HfThCl8 (I-4m2)

This crystal was built from ThCl4 (I41/amd) by replacing 50% of the Th by Hf in an ordered pattern.

How was it computed?
Our DFT code relaxed the cell in r2SCAN, with our DFT code's soft PAW datasets, plane waves to 500 eV, Gaussian smearing of 0.02 eV. That geometry also served for the hybrid HSE06 (VASP). A copy was also relaxed with PBEsol (our DFT code) and r2SCAN+SOC (our DFT code).

Computing times, on virtual CPUs of a shared AMD EPYC server
Method | k-points | One run
r2SCAN (our DFT code) | 5×5×5 | 80 s on 1 CPU
PBEsol (our DFT code) | 5×5×5 | 39 s on 1 CPU
TASK (VASP) | 5×5×5 | not given
r2SCAN+SOC (our DFT code) | 5×5×5 | 2.1 min on 2 CPUs
HSE06 (VASP) | 3×3×3 | not given
PBE0+SOC (our DFT code) | 3×3×3 | 5.2 min on 4 CPUs
One run is the wall time to compute the 10-atom cell from scratch, at fixed geometry with those k-points, plus any analysis of its bands, orbitals and charges, which differs between methods.

Where are the atoms?
{"space_group": "I-4m2 (No. 119)", "abc_angstrom": [8.234, 8.234, 7.451], "angles": [90, 90, 90], "sites": [["Cl", "8i", 0, 0.2045, 0.33], ["Cl", "8i", 0.3211, 0, 0.0653], ["Hf", "2c", 0, 0.5, 0.25], ["Th", "2a", 0, 0, 0]]}

Hf has 8 Cl at 2.50 to 2.77 Å; Th has 8 Cl at 2.69 to 2.98 Å.

What does the calculation predict?
Property | r2SCAN | HSE06 | PBEsol | r2SCAN+SOC
Band gap (eV) | 3.76 | 4.61 | 3.22 | 3.69
Formation energy (eV/atom) | −2.229 | n/a | −1.996 | −2.224
Volume per atom (Å³) | 25.26 | n/a | 24.39 | 25.24
Mean static permittivity | 14.2 | n/a | 12.3 | n/a
Bulk modulus (GPa) | n/a | n/a | 42 | n/a
Harmonic-mean electron mass (m_e) | 2.215 | n/a | 1.943 | 1.977

In r2SCAN the gap is indirect; the valence edge is mainly Cl p; the conduction edge is mainly Hf d. TASK in the program VASP disagrees on the harmonic-mean electron mass, giving 3.113 m_e.

What is known of its stability?
At 0 K, r2SCAN finds no imaginary vibration at the zone centre.